Relaxed structures: Sc2ZnAl

The amount of Y in Sc2ZnAl was varied, by putting it in place of one Sc atom in cells of 32, 16 and 8 atoms. In each cell the atoms and the lattice relaxed.

Sc2ZnAl (P4/mmm), relaxed in LDA (GPAW):
{"group": "P4/mmm", "cell": {"a": 3.257, "c": 6.681}, "sites": [["Al", "1d", 0.5, 0.5, 0.5], ["Sc", "2g", 0, 0, 0.2403], ["Zn", "1c", 0.5, 0.5, 0]]}

Sc2ZnAl (P4/mmm), relaxed in SCAN (VASP):
{"group": "P4/mmm", "cell": {"a": 3.322, "c": 6.783}, "sites": [["Al", "1d", 0.5, 0.5, 0.5], ["Sc", "2g", 0, 0, 0.2407], ["Zn", "1c", 0.5, 0.5, 0]]}

Y substituting for Sc in Sc2ZnAl (P4/mmm), 6.25% Y, relaxed in r2SCAN (VASP):
{"group": "I4mm", "cell": {"a": 9.47, "c": 13.667}, "sites": [["Al", "8d", 0, 0.2557, 0.7509], ["Al", "8d", 0, 0.2594, 0.2523], ["Sc", "2a", 0, 0, 0.3777], ["Sc", "2a", 0, 0, 0.624], ["Sc", "2a", 0, 0, 0.8748], ["Sc", "4b", 0, 0.5, 0.1185], ["Sc", "4b", 0, 0.5, 0.3819], ["Sc", "8c", 0.2484, 0.2484, 0.6213], ["Sc", "8c", 0.2499, 0.2499, 0.3792], ["Y", "2a", 0, 0, 0.1234], ["Zn", "8d", 0, 0.2478, 0.4995], ["Zn", "8d", 0, 0.2523, 0.9966]]}

Y substituting for Sc in Sc2ZnAl (P4/mmm), 6.25% Y, relaxed in PBEsol (VASP):
{"group": "I4mm", "cell": {"a": 9.38, "c": 13.571}, "sites": [["Al", "8d", 0, 0.2546, 0.7508], ["Al", "8d", 0, 0.2582, 0.2522], ["Sc", "2a", 0, 0, 0.3784], ["Sc", "2a", 0, 0, 0.623], ["Sc", "2a", 0, 0, 0.8759], ["Sc", "4b", 0, 0.5, 0.1189], ["Sc", "4b", 0, 0.5, 0.3815], ["Sc", "8c", 0.2485, 0.2485, 0.621], ["Sc", "8c", 0.25, 0.25, 0.3794], ["Y", "2a", 0, 0, 0.1226], ["Zn", "8d", 0, 0.2487, 0.4995], ["Zn", "8d", 0, 0.2532, 0.9969]]}

Y substituting for Sc in Sc2ZnAl (P4/mmm), 12.5% Y, relaxed in r2SCAN (VASP):
{"group": "I4mm", "cell": {"a": 6.713, "c": 13.768}, "sites": [["Al", "8c", 0.2334, 0.2334, 0.7532], ["Sc", "2a", 0, 0, 0.3704], ["Sc", "2a", 0, 0, 0.6162], ["Sc", "2a", 0, 0, 0.8885], ["Sc", "4b", 0, 0.5, 0.1217], ["Sc", "4b", 0, 0.5, 0.3793], ["Y", "2a", 0, 0, 0.1261], ["Zn", "8c", 0.2407, 0.2407, 0.496]]}

Y substituting for Sc in Sc2ZnAl (P4/mmm), 12.5% Y, relaxed in PBEsol (VASP):
{"group": "I4mm", "cell": {"a": 6.646, "c": 13.676}, "sites": [["Al", "8c", 0.2351, 0.2351, 0.7531], ["Sc", "2a", 0, 0, 0.3711], ["Sc", "2a", 0, 0, 0.617], ["Sc", "2a", 0, 0, 0.888], ["Sc", "4b", 0, 0.5, 0.1214], ["Sc", "4b", 0, 0.5, 0.3796], ["Y", "2a", 0, 0, 0.1251], ["Zn", "8c", 0.2404, 0.2404, 0.4961]]}

Y substituting for Sc in Sc2ZnAl (P4/mmm), 25% Y, relaxed in r2SCAN (VASP):
8
Lattice="-3.3965 3.3965 0 -3.3965 -3.3965 0 3.3965 0 6.898" pbc="T T T"
Sc -3.397 0 1.696
Y 0 0 1.673
Al -1.698 -1.698 3.539
Al -1.698 1.698 3.539
Sc -3.397 0 5.173
Sc 0 0 5.29
Zn -1.698 -1.698 6.79
Zn -1.698 1.698 6.79

Y substituting for Sc in Sc2ZnAl (P4/mmm), 25% Y, relaxed in PBEsol (VASP):
8
Lattice="-3.3609 3.3609 0 -3.3609 -3.3609 0 3.3609 0 6.8537" pbc="T T T"
Sc -3.361 0 1.68
Y 0 0 1.661
Al -1.68 -1.68 3.514
Al -1.68 1.68 3.514
Sc -3.361 0 5.147
Sc 0 0 5.258
Zn -1.68 -1.68 6.748
Zn -1.68 1.68 6.748

Y substituting for Sc in Sc2ZnAl (P4/mmm), 25% Y, relaxed in LDA (GPAW):
8
Lattice="-3.3148 3.3148 0 -3.3148 -3.3148 0 3.3148 0 6.783" pbc="T T T"
Y 0 0 1.637
Sc -3.315 0 1.655
Al -1.657 -1.657 3.48
Al -1.657 1.657 3.48
Sc -3.315 0 5.101
Sc 0 0 5.213
Zn -1.657 -1.657 6.674
Zn -1.657 1.657 6.674

Y substituting for Sc in Sc2ZnAl (P4/mmm), 25% Y, relaxed in SCAN (VASP):
8
Lattice="-3.3765 3.3765 0 -3.3765 -3.3765 0 3.3765 0 6.9222" pbc="T T T"
Sc -3.376 0 1.696
Y 0 0 1.679
Al -1.688 -1.688 3.549
Al -1.688 1.688 3.549
Sc -3.376 0 5.199
Sc 0 0 5.305
Zn -1.688 -1.688 6.817
Zn -1.688 1.688 6.817
